Relaxed structures from a DFT study of Ru on In's site in In2O3 (Ia-3)

They can include metastable forms and reference structures, such as a clean host or a free molecule. Learned potentials proposed many of the starting structures, and made any amorphous part.

A periodic cell (In31O48Ru, charge +3, net moment 2 μB), relaxed in HSE06:
80
Lattice="0 0 -10.1568 0 10.1568 0 10.1568 0 0" pbc="T T T"
Ru 10.154 0.01 -10.154
In 2.537 2.903 -10.12
In 5.065 5.076 -10.149
O 8.867 8.892 -9.343
O 3.684 1.373 -9.206
O 6.503 3.715 -9.206
O 1.411 6.497 -9.187
O 9.359 1.286 -8.906
O 1.242 9.375 -8.872
O 0.96 3.698 -8.801
O 8.808 6.099 -8.779
O 4.006 8.784 -8.843
O 6.48 0.955 -8.744
O 3.73 4.129 -8.719
O 6.062 6.504 -8.722
In 5.086 2.555 -7.955
In 0.005 7.606 -7.965
In 7.325 5.009 -7.688
In 2.868 0.073 -7.633
In 2.214 5.101 -7.598
In 7.963 10.137 -7.621
In 4.969 7.68 -7.35
In 0.043 2.547 -7.269
O 1.354 0.979 -6.468
O 8.838 4.093 -6.527
O 3.813 6.081 -6.495
O 9.197 8.761 -6.48
O 6.404 9.077 -6.532
O 4.123 1.427 -6.431
O 6.057 3.686 -6.438
O 1.007 6.517 -6.423
O 8.742 1.347 -6.121
O 3.606 8.844 -6.071
O 1.445 3.744 -6.043
O 6.727 6.324 -5.96
In 0.01 0.021 -5.08
In 2.551 2.2 -5.064
In 7.612 2.876 -5.099
In 5.025 5.01 -5.069
In 0.006 5.077 -5.083
In 7.647 8.052 -5.058
In 5.06 10.148 -5.079
In 2.546 7.288 -5.05
O 6.51 1.323 -4.122
O 3.64 3.72 -4.083
O 8.696 6.43 -4.145
O 1.394 8.806 -4.051
O 3.731 0.969 -3.653
O 0.965 1.419 -3.67
O 9.17 3.657 -3.744
O 6.407 4.098 -3.674
O 4.106 6.478 -3.744
O 6.041 8.731 -3.732
O 8.814 9.227 -3.669
O 1.325 6.055 -3.638
In 5.084 2.528 -2.875
In 10.122 7.613 -2.893
In 2.182 0.008 -2.556
In 7.934 5.059 -2.557
In 2.873 5.063 -2.529
In 7.252 10.123 -2.533
In 10.143 2.558 -2.195
In 5.066 7.589 -2.207
O 6.1 1.395 -1.359
O 1.349 4.05 -1.403
O 6.426 6.035 -1.388
O 9.191 6.464 -1.379
O 3.665 9.183 -1.431
O 8.886 0.796 -1.283
O 4.105 3.638 -1.328
O 0.794 8.869 -1.258
O 8.74 3.667 -0.975
O 3.647 6.423 -0.972
O 6.454 8.789 -0.949
O 1.273 1.256 -0.797
In 5.061 0.012 -0.023
In 7.608 2.171 -0.007
In 0.005 5.08 -0.014
In 7.622 7.272 -0.034
In 2.519 7.974 -0.039
